Relaxed structures: Ti6RuFe

Films of Ti6RuFe with (100) faces were cut to different thicknesses. Each has the bulk's composition, and bare surfaces. Indices refer to the conventional cell of the ordered crystal (I4/mmm). On the tetragonal axes of the simpler crystal in which Fe and Ru aren't told apart, (100) is of the type {110}. The in-plane lattice was held at the bulk's, and all atoms relaxed.

Ti6RuFe (I4/mmm), relaxed in PBEsol:
{"group": "I4/mmm", "cell": {"a": 4.229, "c": 13.326}, "sites": [["Fe", "2a", 0, 0, 0], ["Ru", "2b", 0, 0, 0.5], ["Ti", "4e", 0, 0, 0.2489], ["Ti", "8g", 0, 0.5, 0.1112]]}

The (100) surface of Ti6RuFe (I4/mmm), 4.2 Å film, relaxed in r2SCAN:
16
Lattice="13.4955 0 0 0 4.2671 0 0 0 15.1156" pbc="T T F"
Ti 1.472 0 6.49
Ti 12.023 0 6.49
Ru 0 2.134 6.48
Ti 5.338 0 6.634
Ti 8.157 0 6.634
Ti 3.427 2.134 6.699
Ti 10.068 2.134 6.699
Fe 6.748 2.134 6.809
Fe 0 0 8.307
Ti 3.321 0 8.417
Ti 10.175 0 8.417
Ti 1.409 2.134 8.482
Ti 12.086 2.134 8.482
Ru 6.748 0 8.636
Ti 5.275 2.134 8.626
Ti 8.22 2.134 8.626

The (100) surface of Ti6RuFe (I4/mmm), 4.2 Å film, relaxed in PBEsol:
16
Lattice="13.3258 0 0 0 4.2295 0 0 0 15.1156" pbc="T T F"
Ti 1.465 0 6.484
Ti 11.86 0 6.484
Ru 0 2.115 6.491
Ti 5.256 0 6.621
Ti 8.069 0 6.621
Ti 3.379 2.115 6.707
Ti 9.946 2.115 6.707
Fe 6.663 2.115 6.819
Fe 0 0 8.297
Ti 3.284 0 8.409
Ti 10.042 0 8.409
Ti 1.406 2.115 8.495
Ti 11.919 2.115 8.495
Ru 6.663 0 8.625
Ti 5.198 2.115 8.632
Ti 8.128 2.115 8.632

The (100) surface of Ti6RuFe (I4/mmm), 6.3 Å film, relaxed in r2SCAN:
24
Lattice="13.4955 0 0 0 4.2671 0 0 0 17.2311" pbc="T T F"
Ti 5.367 0 6.483
Ti 8.128 0 6.483
Ti 1.425 0 6.56
Ti 12.071 0 6.56
Ru 0 2.134 6.603
Ti 3.402 2.134 6.648
Ti 10.094 2.134 6.648
Fe 6.748 2.134 6.679
Fe 0 0 8.616
Ti 3.384 0 8.616
Ru 6.748 0 8.616
Ti 10.111 0 8.616
Ti 1.532 2.134 8.616
Ti 5.232 2.134 8.616
Ti 8.264 2.134 8.616
Ti 11.963 2.134 8.616
Ru 0 2.134 10.628
Ti 3.402 2.134 10.583
Fe 6.748 2.134 10.552
Ti 10.094 2.134 10.583
Ti 1.425 0 10.671
Ti 5.367 0 10.748
Ti 8.128 0 10.748
Ti 12.071 0 10.671

The (100) surface of Ti6RuFe (I4/mmm), 6.3 Å film, relaxed in PBEsol:
24
Lattice="13.3258 0 0 0 4.2295 0 0 0 17.2311" pbc="T T F"
Ti 5.282 0 6.498
Ti 8.043 0 6.498
Ti 1.416 0 6.571
Ti 11.91 0 6.571
Ru 0 2.115 6.611
Ti 3.357 2.115 6.648
Ti 9.969 2.115 6.648
Fe 6.663 2.115 6.695
Fe 0 0 8.616
Ti 3.343 0 8.616
Ru 6.663 0 8.616
Ti 9.983 0 8.616
Ti 1.529 2.115 8.616
Ti 5.147 2.115 8.616
Ti 8.179 2.115 8.616
Ti 11.797 2.115 8.616
Fe 6.663 2.115 10.536
Ru 0 2.115 10.62
Ti 3.357 2.115 10.584
Ti 9.969 2.115 10.584
Ti 1.416 0 10.66
Ti 5.282 0 10.733
Ti 8.043 0 10.733
Ti 11.91 0 10.66

The (100) surface of Ti6RuFe (I4/mmm), 8.5 Å film, relaxed in r2SCAN:
32
Lattice="13.4955 0 0 0 4.2671 0 0 0 19.3467" pbc="T T F"
Ti 1.414 0 6.513
Ti 5.387 0 6.495
Ti 8.109 0 6.495
Ti 12.082 0 6.513
Ti 3.419 2.134 6.549
Ti 10.076 2.134 6.549
Ru 0 2.134 6.572
Fe 6.748 2.134 6.725
Ti 3.373 0 8.391
Ti 10.122 0 8.391
Fe 0 0 8.542
Ru 6.748 0 8.647
Ti 1.559 2.134 8.556
Ti 5.195 2.134 8.602
Ti 8.301 2.134 8.602
Ti 11.936 2.134 8.556
Ti 1.553 0 10.744
Ti 11.942 0 10.744
Ru 0 2.134 10.699
Ti 5.188 0 10.791
Ti 8.307 0 10.791
Fe 6.748 2.134 10.805
Ti 3.375 2.134 10.955
Ti 10.121 2.134 10.955
Fe 0 0 12.622
Ti 3.328 0 12.798
Ru 6.748 0 12.775
Ti 10.167 0 12.798
Ti 5.334 2.134 12.833
Ti 8.161 2.134 12.833
Ti 1.361 2.134 12.852
Ti 12.135 2.134 12.852

The (100) surface of Ti6RuFe (I4/mmm), 8.5 Å film, relaxed in PBEsol:
32
Lattice="13.3258 0 0 0 4.2295 0 0 0 19.3467" pbc="T T F"
Ti 1.406 0 6.534
Ti 5.302 0 6.526
Ti 8.024 0 6.526
Ti 11.92 0 6.534
Ru 0 2.115 6.588
Ti 3.374 2.115 6.587
Ti 9.952 2.115 6.587
Fe 6.663 2.115 6.75
Ti 3.33 0 8.439
Ti 9.996 0 8.439
Fe 0 0 8.544
Ti 1.545 2.115 8.572
Ti 5.122 2.115 8.629
Ti 8.204 2.115 8.629
Ti 11.781 2.115 8.572
Ru 6.663 0 8.661
Ti 1.541 0 10.718
Ti 11.785 0 10.718
Ru 0 2.115 10.685
Ti 5.118 0 10.775
Ti 8.208 0 10.775
Fe 6.663 2.115 10.803
Ti 3.333 2.115 10.908
Ti 9.993 2.115 10.908
Fe 0 0 12.596
Ti 3.289 0 12.759
Ru 6.663 0 12.759
Ti 10.037 0 12.759
Ti 1.361 2.115 12.821
Ti 5.257 2.115 12.813
Ti 8.069 2.115 12.813
Ti 11.965 2.115 12.821

The (100) surface of Ti6RuFe (I4/mmm), 10.6 Å film, relaxed in r2SCAN:
40
Lattice="13.4955 0 0 0 4.2671 0 0 0 21.4623" pbc="T T F"
Ti 1.412 0 6.535
Ti 5.373 0 6.479
Ti 8.122 0 6.479
Ti 12.084 0 6.535
Ru 0 2.134 6.58
Ti 3.399 2.134 6.593
Ti 10.096 2.134 6.593
Fe 6.748 2.134 6.674
Ti 3.361 0 8.495
Ti 10.135 0 8.495
Fe 0 0 8.574
Ru 6.748 0 8.608
Ti 1.52 2.134 8.584
Ti 5.232 2.134 8.587
Ti 8.263 2.134 8.587
Ti 11.975 2.134 8.584
Ti 1.514 0 10.731
Ti 5.247 0 10.731
Ti 8.249 0 10.731
Ti 11.982 0 10.731
Ru 0 2.134 10.731
Ti 3.371 2.134 10.731
Fe 6.748 2.134 10.731
Ti 10.124 2.134 10.731
Fe 0 0 12.888
Ru 6.748 0 12.854
Ti 1.52 2.134 12.878
Ti 5.232 2.134 12.876
Ti 8.263 2.134 12.876
Ti 11.975 2.134 12.878
Ti 3.361 0 12.967
Ti 10.135 0 12.967
Fe 6.748 2.134 14.789
Ti 1.412 0 14.927
Ti 12.084 0 14.927
Ru 0 2.134 14.883
Ti 3.399 2.134 14.869
Ti 10.096 2.134 14.869
Ti 5.373 0 14.983
Ti 8.122 0 14.983

The (100) surface of Ti6RuFe (I4/mmm), 10.6 Å film, relaxed in PBEsol:
40
Lattice="13.3258 0 0 0 4.2295 0 0 0 21.4623" pbc="T T F"
Ti 5.29 0 6.51
Ti 8.036 0 6.51
Ti 1.406 0 6.561
Ti 11.92 0 6.561
Ru 0 2.115 6.605
Ti 3.354 2.115 6.631
Ti 9.972 2.115 6.631
Fe 6.663 2.115 6.705
Ti 3.324 0 8.524
Ti 10.002 0 8.524
Fe 0 0 8.582
Ru 6.663 0 8.626
Ti 1.51 2.115 8.604
Ti 5.157 2.115 8.612
Ti 8.169 2.115 8.612
Ti 11.816 2.115 8.604
Ti 1.509 0 10.731
Ti 5.159 0 10.731
Ti 8.167 0 10.731
Ti 11.817 0 10.731
Ru 0 2.115 10.731
Ti 3.332 2.115 10.731
Fe 6.663 2.115 10.731
Ti 9.994 2.115 10.731
Ru 6.663 0 12.836
Ti 5.157 2.115 12.85
Ti 8.169 2.115 12.85
Fe 0 0 12.88
Ti 3.324 0 12.939
Ti 10.002 0 12.939
Ti 1.51 2.115 12.859
Ti 11.816 2.115 12.859
Ti 3.354 2.115 14.832
Fe 6.663 2.115 14.757
Ti 9.972 2.115 14.832
Ti 1.406 0 14.901
Ti 11.92 0 14.901
Ru 0 2.115 14.857
Ti 5.29 0 14.952
Ti 8.036 0 14.952
